Crystal record: Na2AcYTe4 (P2/m)

Na2AcYTe4 was built from Na2AcYS4 (P2/m) by replacing S by Te.

We optimised the atoms and lattice with plane-wave r2SCAN in our DFT code, keeping the symmetry. We then ran the hybrid HSE06 (VASP) on the result. For comparison we relaxed it with PBEsol (our DFT code) and the machine-learned potential PET-OMat-S.

Computing times, on virtual CPUs of a shared AMD EPYC server
Method | k-points | One run
r2SCAN (our DFT code) | 4×6×4 | 91 s on 1 CPU
PBEsol (our DFT code) | 4×6×4 | 76 s on 1 CPU
MS0 (VASP) | 4×6×4 | not given
DD-RSH-CAM (VASP) | 2×4×2 | not given
HSE06 (VASP) | 2×4×2 | not given
PET-OMat-S | n/a | under 1 s on 1 CPU
One run is the wall time to compute the 8-atom cell from scratch, at fixed geometry with those k-points, plus any analysis of its bands, orbitals and charges, which differs between methods. One run of DD-RSH-CAM (VASP) leaves out the run for its permittivity. Semilocal runs correct the energies, forces and stresses of HSE06 (VASP) for a coarse k-mesh, and a single run's time leaves them out.

Spin-orbit coupling is left out of the properties listed below, though the crystal holds Ac and Te. The HSE06 k-mesh is coarse, which can put its gap about 0.05 eV off.

The crystal is monoclinic (P2/m). Its primitive cell in POSCAR format:
Na2AcYTe4
1.0
7.9759 0 0.0555
0 4.5989 0
-2.7098 0 7.5145
Na Te Y Ac
2 4 1 1
Direct
0 0 0
0 0.5 0.5
0.2636 0 0.7701
0.7364 0 0.2299
0.2542 0.5 0.234
0.7458 0.5 0.766
0.5 0.5 0
0.5 0 0.5

Na has 6 Te at 3.22 to 3.39 Å; Ac has 6 Te at 3.30 Å; Y has 6 Te at 3.13 to 3.15 Å.

Band gap (eV): r2SCAN gives 1.81, HSE06 gives 2.13, PBEsol gives 1.30
Formation energy (eV/atom): r2SCAN gives −1.617, PBEsol gives −1.323, PET-OMat-S gives −1.359
Volume per atom (Å³): r2SCAN gives 34.54, PBEsol gives 33.21, PET-OMat-S gives 34.88
Mean static permittivity: r2SCAN gives 14.6, PBEsol gives 16.0
Bulk modulus (GPa): PBEsol gives 29, PET-OMat-S gives 26
Harmonic-mean hole mass (m_e): r2SCAN gives 0.46, HSE06 gives 0.47, PBEsol gives 0.38

In r2SCAN the gap is nearly direct; the valence edge is mainly Te p; the conduction edge is mainly Y d and Ac d.

At 0 K, r2SCAN finds no imaginary vibration at the zone centre.